FeCo7Pd4 (P3m1)

The starting structure is that of Co (P6_3/mmc), with 1/3 of the Co replaced by Pd and 1/12 of the Co replaced by Fe in one ordered arrangement.

PBEsol: plane-wave DFT (our DFT code), gave the structure
PET-OMat-S: machine-learned potential, relaxed for itself
r2SCAN: meta-GGA DFT (VASP), at the PBEsol geometry
OFR2: meta-GGA DFT (VASP), at the PBEsol geometry

Computing times, on virtual CPUs of a shared AMD EPYC server
Method | k-points | One run
PBEsol (our DFT code) | 13×13×1 | 95 s on 1 CPU
r2SCAN (VASP) | 13×13×1 | not given
OFR2 (VASP) | 13×13×1 | not given
HSEsol (our DFT code) | 12×12×1 | 3 min on 12 CPUs
HSE06 (our DFT code) | 12×12×1 | 3 min on 12 CPUs
PET-OMat-S | n/a | under 1 s on 1 CPU
PBEsol+DMFT (w2dynamics) | 14×14×2 | not given
One run is the wall time to compute the 12-atom cell from scratch, at fixed geometry with those k-points, plus any analysis of its bands, orbitals and charges, which differs between methods. DMFT's k-points and times are for primitive cells, which can have fewer atoms, and one run covers its bands and all the iterations of its loop.

OFR2 is an orbital-free form of r2SCAN, made for metals, which takes the density's Laplacian in place of the kinetic energy density. The density of states is a broadened average over interpolated bands, and can be 20% or more from the value at the Fermi level itself. The spins were started parallel, and another order may lie lower.

The crystal is trigonal (P3m1). Its primitive cell in extended XYZ format, in Å:
12
Lattice="2.5983 0 0 -1.2992 2.2502 0 0 0 24.8015" pbc="T T T"
Fe 0 0 19.713
Co 1.299 0.75 1.152
Co 0 0 3.016
Co 0 0 7.317
Co 1.299 0.75 9.22
Co 0 0 11.12
Co 1.299 0.75 17.766
Co 1.299 0.75 21.649
Pd 1.299 0.75 5.171
Pd 1.299 0.75 13.242
Pd 0 0 15.645
Pd 0 0 23.798

Formation energy (eV/atom): PBEsol gives 0.095, PET-OMat-S gives 0.067
Bulk modulus (GPa): PET-OMat-S gives 175
Density of states within 0.4 eV of E_F (states/eV per atom): PBEsol gives 1.06, r2SCAN gives 0.73, OFR2 gives 0.89

The hybrid HSE06 in our DFT code disagrees on the density of states within 0.4 eV of E_F, giving 0.31 states/eV per atom. The hybrid HSEsol in our DFT code disagrees on the density of states within 0.4 eV of E_F, giving 0.32 states/eV per atom.

At 0 K, PBEsol finds it unstable, with imaginary vibration at the zone centre (down to 96i cm⁻¹). In PBEsol it is unstable against its elements.